Crystal record: Y3CdAl3Ge2 (P-62m)

This crystal was derived from Y3AgAl3Ge2 (P-62m) by replacing Ag by Cd.

How was it computed?
The DFT code relaxed the cell in r2SCAN, with the DFT code's soft PAW datasets, plane waves to 500 eV, Gaussian smearing of 0.1 eV. A copy was also relaxed with the hybrid HSE06 and PBEsol.

Computing times, on virtual CPUs of a shared Intel Xeon server
Method | k-points | One run
r2SCAN | 6×6×8 | 91 s on 1 CPU
PBEsol | 6×6×8 | 75 s on 1 CPU
r2SCAN+SOC | 6×6×8 | 2.6 min on 16 CPUs
HSE06 | 6×6×8 | 96 s on 8 CPUs
HSE03 | 6×6×8 | 95 s on 8 CPUs
One run is the wall time to compute the 9-atom cell from scratch, at fixed geometry with those k-points, plus any analysis of its bands, orbitals and charges, which differs between methods.

The resistivity is only the part that phonons cause in a perfect, ordered crystal, by the Boltzmann equation with harmonic phonons and no thermal expansion. In tests, half of 74 compounds measured 1.1 to 2 times r2SCAN's value, or 1.2 to 2.1 times PBEsol's, in part from their defects. A quarter measured more, carbides often several times as much, and a few about a third less than was computed. The mean over directions is the inverse of the mean conductivity, and is near a polycrystal's value. HSE06 tends to make a metal's bands too wide and its moments too large, so a GGA is often nearer to measurement. The density of states is a broadened average over interpolated bands, and can be 20% or more from the value at the Fermi level itself.

Where are the atoms?
The crystal is hexagonal, P-62m (No. 189), with a = 7.131 Å, c = 4.268 Å. Its sites are Al 3g (0, 0.7515, 1/2); Ge 2d (1/3, 2/3, 1/2); Y 3f (0, 0.4119, 0); Cd 1a (0, 0, 0).

What is known of its stability?
At 0 K, r2SCAN finds no imaginary vibration in a supercell of 108 atoms.

What does the calculation predict?
Property | r2SCAN | HSE06 | PBEsol
Formation energy (eV/atom) | −0.613 | −0.621 | −0.604
Volume per atom (Å³) | 20.89 | 20.91 | 20.38
Resistivity from phonons at 300 K (mean over directions), in μΩ cm | 66.7 | n/a | 68.3
Bulk modulus (GPa) | n/a | n/a | 83
Density of states at E_F (states/eV per atom) | 0.34 | 0.27 | 0.38

It has no band gap in r2SCAN. It has none in HSE06 or HSE03 either.